Relaxed structures: Mn3Co2

Films of Mn3Co2 with (001) faces were cut to different thicknesses. Each has the bulk's composition, and bare surfaces. Indices refer to the conventional cell of the ordered crystal (C2/c). On the hexagonal axes of the simpler crystal in which Mn and Co aren't told apart, (001) is of the type {11-21}. The in-plane lattice was held at the bulk's, and all atoms relaxed.

The (001) surface of Mn3Co2 (C2/c), 5.8 Å film, spin-polarized, relaxed in PBEsol (doubtful):
10
Lattice="4.5893 0 0 -1.9682 3.7672 0 0 0 18.247" pbc="T T F"
Co 1.112 1.289 6.671
Mn -1.379 2.642 6.772
Mn 0.927 3.716 7.474
Mn -0.174 1.562 8.403
Co 2.109 1.896 8.909
Co -0.877 3.543 9.338
Mn 3.375 0.11 9.844
Mn 0.305 1.723 10.773
Mn 2.611 2.797 11.476
Co 2.089 0.383 11.576

The (001) surface of Mn3Co2 (C2/c), 8.7 Å film, spin-polarized, relaxed in PBEsol (doubtful):
15
Lattice="4.5893 0 0 -1.9682 3.7672 0 0 0 21.1613" pbc="T T F"
Co 1.149 1.472 6.575
Mn -1.437 2.847 6.842
Mn 2.798 0.032 7.563
Mn -0.191 1.506 8.307
Co 2.076 1.937 8.865
Co -0.862 3.578 9.392
Mn 3.36 0.181 10.02
Mn 0.425 1.865 10.581
Mn 2.751 2.261 11.141
Co 1.721 0.132 11.77
Co 4.011 0.55 12.296
Mn 1.071 2.165 12.854
Mn 3.194 2.637 13.598
Mn 2.65 0.187 14.319
Co 0.333 1.046 14.587

The (001) surface of Mn3Co2 (C2/c), 11.7 Å film, spin-polarized, relaxed in PBEsol (doubtful):
20
Lattice="4.5893 0 0 -1.9682 3.7672 0 0 0 24.0756" pbc="T T F"
Co 1.175 1.452 6.579
Mn -1.424 2.83 6.862
Mn 2.815 0.013 7.568
Mn -0.172 1.482 8.312
Co 2.09 1.912 8.87
Co -0.84 3.551 9.38
Mn 3.392 0.152 10.022
Mn 0.439 1.846 10.597
Mn 2.757 2.244 11.139
Co 1.741 0.124 11.735
Co 4.044 0.5 12.341
Mn 1.059 2.148 12.936
Mn -1.212 2.545 13.479
Mn 2.392 0.473 14.053
Co 0.067 0.841 14.696
Co 1.726 2.479 15.206
Mn -0.601 2.91 15.764
Mn 2.969 0.612 16.507
Mn 0.651 1.561 17.214
Co 2.641 2.94 17.497
